Relaxed structures: AgAlS2

The amount of Fe in AgAlS2 was varied, by putting it in place of one Al atom in cells of 40 and 16 atoms. In each cell the atoms and the lattice relaxed.

AgAlS2 (I-42d), relaxed in r2SCAN+rVV10:
{"group": "I-42d", "cell": {"a": 5.71, "c": 10.291}, "sites": [["Ag", "4a", 0, 0, 0], ["Al", "4b", 0, 0, 0.5], ["S", "8d", 0.2061, 0.75, 0.625]]}

AgAlS2 (I-42d), relaxed in HSEsol:
{"group": "I-42d", "cell": {"a": 5.657, "c": 10.359}, "sites": [["Ag", "4a", 0, 0, 0], ["Al", "4b", 0, 0, 0.5], ["S", "8d", 0.208, 0.75, 0.625]]}

Fe substituting for Al in AgAlS2 (I-42d), 10% Fe, spin-polarized, relaxed in HSE06:
{"group": "I-4", "cell": {"a": 12.829, "c": 10.418}, "sites": [["Ag", "2b", 0, 0, 0.5], ["Ag", "2c", 0, 0.5, 0.25], ["Ag", "8g", 0.0986, 0.6997, 0.9973], ["Ag", "8g", 0.0994, 0.1996, 0.7496], ["Al", "2d", 0, 0.5, 0.75], ["Al", "8g", 0.1006, 0.6999, 0.4996], ["Al", "8g", 0.1011, 0.2008, 0.2516], ["Fe", "2a", 0, 0, 0], ["S", "8g", 0.0306, 0.3591, 0.6253], ["S", "8g", 0.0404, 0.8311, 0.3753], ["S", "8g", 0.0604, 0.8679, 0.8728], ["S", "8g", 0.0685, 0.3406, 0.1254], ["S", "8g", 0.2331, 0.7586, 0.6233]]}

Fe substituting for Al in AgAlS2 (I-42d), 10% Fe, spin-polarized, relaxed in PBEsol:
{"group": "I-4", "cell": {"a": 12.562, "c": 10.46}, "sites": [["Ag", "2a", 0, 0, 0], ["Ag", "2c", 0, 0.5, 0.25], ["Ag", "8g", 0.0977, 0.8003, 0.7487], ["Ag", "8g", 0.0982, 0.2994, 0.5045], ["Al", "2d", 0, 0.5, 0.75], ["Al", "8g", 0.1009, 0.2997, 0.0008], ["Al", "8g", 0.1013, 0.8001, 0.2491], ["Fe", "2b", 0, 0, 0.5], ["S", "8g", 0.0343, 0.643, 0.8748], ["S", "8g", 0.0426, 0.1647, 0.1256], ["S", "8g", 0.0581, 0.1337, 0.6248], ["S", "8g", 0.0645, 0.6578, 0.3748], ["S", "8g", 0.2372, 0.2432, 0.8767]]}

Fe substituting for Al in AgAlS2 (I-42d), 10% Fe, spin-polarized, relaxed in r2SCAN:
{"group": "I-4", "cell": {"a": 12.796, "c": 10.373}, "sites": [["Ag", "2b", 0, 0, 0.5], ["Ag", "2c", 0, 0.5, 0.25], ["Ag", "8g", 0.0984, 0.7002, 0.9961], ["Ag", "8g", 0.0985, 0.1994, 0.7505], ["Al", "2d", 0, 0.5, 0.75], ["Al", "8g", 0.1008, 0.7, 0.4995], ["Al", "8g", 0.1012, 0.2007, 0.2515], ["Fe", "2a", 0, 0, 0], ["S", "8g", 0.0311, 0.3587, 0.6253], ["S", "8g", 0.0408, 0.8318, 0.3751], ["S", "8g", 0.0601, 0.8677, 0.8734], ["S", "8g", 0.0678, 0.3409, 0.1253], ["S", "8g", 0.234, 0.7583, 0.6232]]}

Fe substituting for Al in AgAlS2 (I-42d), 10% Fe, spin-polarized, relaxed in r2SCAN+rVV10:
{"group": "I-4", "cell": {"a": 12.75, "c": 10.316}, "sites": [["Ag", "2b", 0, 0, 0.5], ["Ag", "2c", 0, 0.5, 0.25], ["Ag", "8g", 0.0983, 0.7001, 0.9959], ["Ag", "8g", 0.0985, 0.1994, 0.7507], ["Al", "2d", 0, 0.5, 0.75], ["Al", "8g", 0.1009, 0.7001, 0.4995], ["Al", "8g", 0.1011, 0.2006, 0.2515], ["Fe", "2a", 0, 0, 0], ["S", "8g", 0.0315, 0.3583, 0.6254], ["S", "8g", 0.0411, 0.8324, 0.375], ["S", "8g", 0.0599, 0.8673, 0.8735], ["S", "8g", 0.0672, 0.3411, 0.1253], ["S", "8g", 0.2346, 0.7581, 0.6231]]}

Fe substituting for Al in AgAlS2 (I-42d), 10% Fe, spin-polarized, relaxed in HSEsol:
{"group": "I-4", "cell": {"a": 12.639, "c": 10.381}, "sites": [["Ag", "2a", 0, 0, 0], ["Ag", "2c", 0, 0.5, 0.25], ["Ag", "8g", 0.0987, 0.3003, 0.5028], ["Ag", "8g", 0.0993, 0.8003, 0.7502], ["Al", "2d", 0, 0.5, 0.75], ["Al", "8g", 0.1007, 0.2999, 0.0004], ["Al", "8g", 0.101, 0.7993, 0.2487], ["Fe", "2b", 0, 0, 0.5], ["S", "8g", 0.0324, 0.6419, 0.8747], ["S", "8g", 0.0414, 0.1669, 0.1249], ["S", "8g", 0.0593, 0.1335, 0.6265], ["S", "8g", 0.0666, 0.6585, 0.3748], ["S", "8g", 0.2349, 0.2422, 0.8766]]}

Fe substituting for Al in AgAlS2 (I-42d), 25% Fe, spin-polarized, relaxed in HSE06:
16
Lattice="-2.8659 2.8663 5.2285 2.8659 -2.8663 5.2285 5.7343 5.7351 0" pbc="T T T"
Fe 2.867 0.001 2.618
Ag 0.001 2.867 2.632
S 1.411 1.166 3.939
S 4.294 4.554 3.912
Ag -2.851 2.873 5.227
Ag 2.852 2.86 5.227
Al 0.022 5.743 5.229
Al 5.714 5.726 5.229
S -1.182 1.42 6.528
S 4.567 1.432 6.535
S 1.184 4.314 6.528
S 6.9 4.304 6.535
Al 5.734 2.868 7.838
Ag 2.868 5.734 7.828
S 4.307 4.049 9.14
S 1.456 1.702 9.168

Fe substituting for Al in AgAlS2 (I-42d), 25% Fe, spin-polarized, relaxed in PBEsol:
16
Lattice="-2.8017 2.8056 5.2308 2.8017 -2.8056 5.2308 5.6051 5.6129 0" pbc="T T T"
Fe 2.802 0 2.62
Ag 0 2.806 2.674
S 1.402 1.177 3.924
S 4.202 4.4 3.913
Ag -2.763 2.802 5.228
Ag 2.764 2.81 5.228
Al 0.015 5.609 5.232
Al 5.591 5.616 5.232
S -1.187 1.406 6.548
S 4.399 1.399 6.537
S 1.188 4.206 6.548
S 6.811 4.215 6.537
Al 5.605 2.807 7.837
Ag 2.803 5.612 7.797
S 4.206 4.02 9.144
S 1.401 1.629 9.155

Fe substituting for Al in AgAlS2 (I-42d), 25% Fe, spin-polarized, relaxed in r2SCAN:
16
Lattice="-2.856 2.8577 5.2021 2.856 -2.8577 5.2021 5.7148 5.718 0" pbc="T T T"
Fe 2.857 0.001 2.605
Ag 0.001 2.858 2.637
S 1.409 1.168 3.915
S 4.279 4.527 3.892
Ag -2.823 2.864 5.2
Ag 2.824 2.853 5.2
Al 0.022 5.724 5.203
Al 5.695 5.711 5.203
S -1.184 1.417 6.501
S 4.537 1.429 6.5
S 1.186 4.3 6.501
S 6.891 4.291 6.5
Al 5.714 2.86 7.797
Ag 2.858 5.717 7.774
S 1.449 1.691 9.117
S 4.293 4.05 9.095

Fe substituting for Al in AgAlS2 (I-42d), 25% Fe, spin-polarized, relaxed in r2SCAN+rVV10:
16
Lattice="-2.8456 2.8475 5.1718 2.8456 -2.8475 5.1718 5.6939 5.6979 0" pbc="T T T"
Fe 2.846 0.001 2.589
Ag 0.001 2.848 2.619
S 1.404 1.17 3.89
S 4.262 4.503 3.871
Ag 2.812 2.842 5.169
Ag -2.811 2.855 5.169
Al 0.021 5.703 5.173
Al 5.674 5.691 5.173
S -1.187 1.412 6.465
S 4.513 1.424 6.462
S 1.188 4.284 6.465
S 6.874 4.275 6.462
Ag 2.848 5.697 7.731
Al 5.693 2.85 7.752
S 4.278 4.043 9.043
S 1.443 1.679 9.062

Fe substituting for Al in AgAlS2 (I-42d), 25% Fe, spin-polarized, relaxed in HSEsol:
16
Lattice="-2.8236 2.8249 5.2019 2.8236 -2.8249 5.2019 5.6491 5.6517 0" pbc="T T T"
Fe 2.824 0 2.603
Ag 0 2.825 2.622
S 1.396 1.171 3.914
S 4.231 4.461 3.894
Ag -2.805 2.829 5.199
Ag 2.806 2.822 5.199
Al 5.633 5.643 5.203
Al 0.017 5.66 5.203
S -1.184 1.403 6.498
S 4.47 1.412 6.503
S 1.185 4.248 6.498
S 6.827 4.241 6.503
Al 5.649 2.826 7.8
Ag 2.825 5.651 7.785
S 1.428 1.655 9.116
S 4.242 4.016 9.096
